Relaxed structures: ZnAl2O4

In ZnAl2O4, one O atom in 16 was replaced by H or Br. All runs used one cell of 28 atoms, in which the atoms and the lattice relaxed.

H substituting for O in ZnAl2O4 (Fd-3m), 1 in 16, relaxed in r2SCAN (VASP):
28
Lattice="-4.0522 0 4.0522 -4.0647 0.033 -4.0647 0.033 -8.1364 0.033" pbc="T T T"
Zn -4.037 -4.015 -4.037
O -3.203 -0.871 -3.203
Al -3.026 -7.105 -3.026
Al -5.049 -0.995 -2.968
O -2.925 -5.203 -2.925
Zn -1.991 -1.947 -1.991
O -2.896 -6.98 -1.116
O -1.122 -5.155 -1.122
O -5.159 -1.105 -1.107
Al -0.997 -6.995 -0.997
Al -3.044 -5.053 -1.013
Al -5.055 -3.04 -1.003
Al -7.02 -0.995 -0.997
O -4.955 -4.954 -0.903
O -3.156 -3.162 -0.893
H -0.859 -1.007 -0.859
Zn -4.016 0.017 0.036
O -0.901 -7.281 0.869
O -3.153 -4.96 0.899
O -4.945 -3.162 0.896
Al -5.065 -5.053 1.008
Al -3.037 -3.049 1.015
O -1.121 -2.92 1.143
O -5.169 -6.98 1.156
O -2.893 -1.134 1.159
Zn -2.029 -6.11 2.023
O -2.909 -2.92 2.931
O -3.184 -7.281 3.152

H substituting for O in ZnAl2O4 (Fd-3m), 1 in 16, relaxed in LDA (SIESTA):
28
Lattice="-4.0221 0 4.0221 -4.0314 0.0251 -4.0314 0.0252 -8.0642 0.0252" pbc="T T T"
Zn -4.008 -3.992 -4.008
O -3.167 -0.884 -3.167
Al -3.005 -7.046 -3.005
Al -5.012 -0.992 -2.951
O -2.907 -5.155 -2.907
Zn -1.976 -1.943 -1.976
O -2.884 -6.932 -1.108
O -1.112 -5.114 -1.112
O -5.116 -1.1 -1.093
Al -0.992 -6.96 -0.992
Al -3.019 -5.014 -1.006
Al -5.019 -3.015 -0.997
Al -6.973 -0.992 -0.99
O -4.92 -4.914 -0.897
O -3.127 -3.126 -0.893
H -0.892 -0.971 -0.892
Zn -3.968 -8.048 0.054
O -0.899 -7.211 0.87
O -3.127 -4.922 0.895
O -4.915 -3.126 0.895
Al -5.028 -5.014 1.003
Al -3.016 -3.023 1.006
O -5.13 -6.932 1.138
O -1.113 -2.898 1.124
O -2.881 -1.118 1.141
Zn -2.011 -6.052 2.011
O -2.898 -2.898 2.909
O -3.152 -7.211 3.123

Br substituting for O in ZnAl2O4 (Fd-3m), 1 in 16, relaxed in r2SCAN (VASP):
28
Lattice="-4.1708 0 4.1708 -4.0904 0.0698 -4.0904 0.0697 -8.2979 0.0697" pbc="T T T"
Zn -4.018 -4.008 -4.018
O -3.25 -0.781 -3.25
O -4.933 -7.297 -3.117
Al -2.982 -7.174 -2.982
O -2.869 -5.306 -2.869
O -5.249 -2.865 -2.812
Al -5.089 -0.916 -2.836
Zn -2.573 -2.613 -2.573
Br -1.193 -1.163 -1.193
O -1.069 -5.192 -1.069
O -6.983 -2.865 -1.078
O -2.869 -7.038 -1.034
O -5.155 -1.023 -0.984
Al -0.925 -7.013 -0.925
Al -3.058 -5.15 -0.934
Al -5.108 -3.138 -0.938
Al -7.007 -0.916 -0.918
O -7.288 -7.297 -0.763
O -4.997 -5.068 -0.826
O -3.224 -3.265 -0.799
Zn -3.936 -8.158 0.235
O -4.97 -3.265 0.947
O -3.171 -5.048 1
Al -5.104 -5.15 1.113
Al -3.06 -3.082 1.111
O -5.205 -7.038 1.302
O -2.895 -1.076 1.276
Zn -2.052 -6.227 2.118

Br substituting for O in ZnAl2O4 (Fd-3m), 1 in 16, relaxed in LDA (SIESTA):
28
Lattice="-4.1321 0 4.1321 -4.0641 0.054 -4.0641 0.0539 -8.2189 0.0539" pbc="T T T"
Zn -4.016 -3.995 -4.016
O -3.215 -0.796 -3.215
O -4.912 -7.239 -3.103
Al -2.969 -7.116 -2.969
O -2.871 -5.248 -2.871
O -5.204 -2.862 -2.814
Al -5.049 -0.922 -2.829
Zn -2.573 -2.608 -2.573
Br -1.187 -1.16 -1.187
O -1.081 -5.138 -1.081
O -6.946 -2.862 -1.071
O -2.865 -6.984 -1.038
O -5.11 -1.046 -0.978
Al -0.928 -6.957 -0.928
Al -3.048 -5.104 -0.941
Al -5.074 -3.108 -0.942
Al -6.961 -0.922 -0.917
O -7.235 -7.239 -0.78
O -4.97 -5.029 -0.838
O -3.197 -3.226 -0.809
Zn -3.926 -8.092 0.206
O -4.942 -3.226 0.935
O -3.15 -5.003 0.982
Al -5.074 -5.104 1.085
Al -3.04 -3.049 1.092
O -5.17 -6.984 1.268
O -2.876 -1.068 1.257
Zn -2.042 -6.167 2.09
